Relaxed structures: In2GaAlO6

One point defect at a time was put into In2GaAlO6: O vacancy (site 1 of 6); Al-on-In antisite (7-fold site). The perfect cell has 30 atoms. Its lattice was held, and the atoms relaxed.

In2GaAlO6 (Cm), relaxed in PBEsol (Quantum ESPRESSO) (doubtful):
{"group": "Cm", "cell": {"a": 12.174, "b": 3.166, "c": 5.975, "beta": 97.73}, "sites": [["Al", "2a", 0.346, 0, 0.6679], ["Ga", "2a", 0.3933, 0.5, 0.1776], ["In", "2a", 0.0738, 0, 0.8506], ["In", "2a", 0.1489, 0.5, 0.3708], ["O", "2a", 0.1776, 0, 0.1424], ["O", "2a", 0.1898, 0, 0.6141], ["O", "2a", 0.3353, 0.5, 0.4467], ["O", "2a", 0.3533, 0.5, 0.8666], ["O", "2a", 0.4823, 0, 0.1893], ["O", "2a", 0.4998, 0, 0.674]]}

A neutral O vacancy (site 1 of 6) in In2GaAlO6 (Cm), 30-atom cell, relaxed in PBEsol (Quantum ESPRESSO) (doubtful):
29
Lattice="-1.0944 3.1657 5.8742 -6.0794 4.7485 -0.3002 -6.0794 -4.7485 -0.3002" pbc="T T T"
O -10.219 -0.007 0.36
O -4.243 -1.518 0.669
Ga -7.46 -1.393 0.73
Ga -7.46 1.397 0.714
O -4.264 1.521 0.687
O -6.526 -3.129 0.808
O -6.541 3.137 0.804
Ga -1.482 0.007 0.99
In -10.783 1.588 1.682
In -4.729 3.164 2.003
In -4.75 -0.007 2.061
O -8.603 -1.579 2.205
O -8.583 1.574 2.204
O -2.525 0.003 2.511
O -10.503 3.143 3.178
Al -8.667 -0.004 3.489
O -6.755 -0.021 3.526
O -4.428 1.586 3.492
Al -8.648 3.163 3.486
O -4.432 4.765 3.465
O -6.765 3.17 3.585
O -6.796 6.345 3.597
Al -2.581 1.588 3.803
In -12.237 3.163 4.451
O -8.65 1.602 4.704
In -6.181 1.564 4.721
O -8.692 4.707 4.705
In -6.15 4.766 4.718
O -2.632 3.188 4.996

A neutral Al-on-In antisite (7-fold site) in In2GaAlO6 (Cm), 30-atom cell, relaxed in PBEsol (Quantum ESPRESSO) (doubtful):
30
Lattice="-1.0944 3.1657 5.8742 -6.0794 4.7485 -0.3002 -6.0794 -4.7485 -0.3002" pbc="T T T"
O -10.181 0.148 0.365
O -4.077 1.595 0.596
O -4.114 -1.739 0.675
Ga -7.544 1.57 0.65
Ga -7.471 -1.629 0.755
O -6.473 -0.008 0.82
O -6.511 3.164 0.829
O -6.368 -3.168 1.012
Ga -1.398 0.048 1.021
Al -10.499 1.579 1.552
In -4.608 -0.031 1.902
In -4.642 3.201 1.898
O -8.594 -1.572 2.242
O -8.624 1.579 2.16
O -2.499 -0.008 2.528
O -10.553 0.168 2.936
O -10.538 2.995 2.955
O -4.487 1.59 3.375
Al -8.71 3.152 3.525
Al -8.724 0 3.552
O -6.862 -0.02 3.705
O -6.853 3.161 3.704
Al -2.685 1.601 3.909
O -6.964 6.364 3.855
In -12.059 3.173 4.388
In -6.022 4.765 4.644
O -8.825 1.556 4.748
In -6.113 1.568 4.748
O -8.974 4.705 4.698
O -2.905 3.232 5.058
